Relaxed structures: ZrNbO4

In ZrNbO4, one Zr atom in 4 was replaced by Y or Hf. All runs used one cell of 24 atoms, in which the atoms and the lattice relaxed.

Y substituting for Zr in ZrNbO4 (P-4m2), 1 in 4, relaxed in PBE (VASP):
{"group": "I-4m2", "cell": {"a": 7.198, "c": 10.485}, "sites": [["Nb", "8h", 0.2461, 0.2539, 0.25], ["O", "8i", 0, 0.2251, 0.3437], ["O", "8i", 0, 0.2488, 0.8375], ["O", "8i", 0, 0.2558, 0.5968], ["O", "8i", 0, 0.2684, 0.109], ["Y", "2a", 0, 0, 0], ["Zr", "2b", 0, 0, 0.5], ["Zr", "4f", 0, 0.5, 0.5027]]}

Hf substituting for Zr in ZrNbO4 (P-4m2), 1 in 4, relaxed in PBE (VASP):
{"group": "I-4m2", "cell": {"a": 7.179, "c": 10.333}, "sites": [["Hf", "2a", 0, 0, 0], ["Nb", "8h", 0.2498, 0.2502, 0.75], ["O", "8i", 0, 0.2479, 0.0994], ["O", "8i", 0, 0.2494, 0.6006], ["O", "8i", 0, 0.2494, 0.8449], ["O", "8i", 0, 0.2527, 0.3444], ["Zr", "2b", 0, 0, 0.5], ["Zr", "4f", 0, 0.5, 0.0006]]}
